Relaxed structures: ScAlO3

Films of ScAlO3 with (11-20) faces were cut to different thicknesses. Each has the bulk's composition, and bare surfaces. Indices refer to the conventional cell of the ordered crystal (R3c). The in-plane lattice was held at the bulk's, and all atoms relaxed.

The (11-20) surface of ScAlO3 (R3c), 5.1 Å film, relaxed in PBEsol (Quantum ESPRESSO):
20
Lattice="7.314 -0.0091 0 -0.2872 5.2668 0 0 0 17.6146" pbc="T T F"
O 4.563 2.889 6.732
O 2.876 0.687 6.824
O 0.592 4.392 6.887
Sc 2.662 3.939 7.213
Al 4.325 1.375 7.645
Sc 6.103 4.012 7.63
Al 1.247 0.75 7.768
O 6.707 0.949 8.026
O 4.26 4.871 8.328
O 1.8 2.425 8.402
O 1.657 5.058 9.212
O 4.403 2.237 9.287
O 6.563 3.583 9.589
Al 1.103 3.383 9.847
Sc 6.246 1.378 9.985
Al 4.181 4.008 9.969
Sc 2.806 1.306 10.402
O 0.735 1.759 10.727
O 2.733 3.32 10.791
O 4.706 0.255 10.883
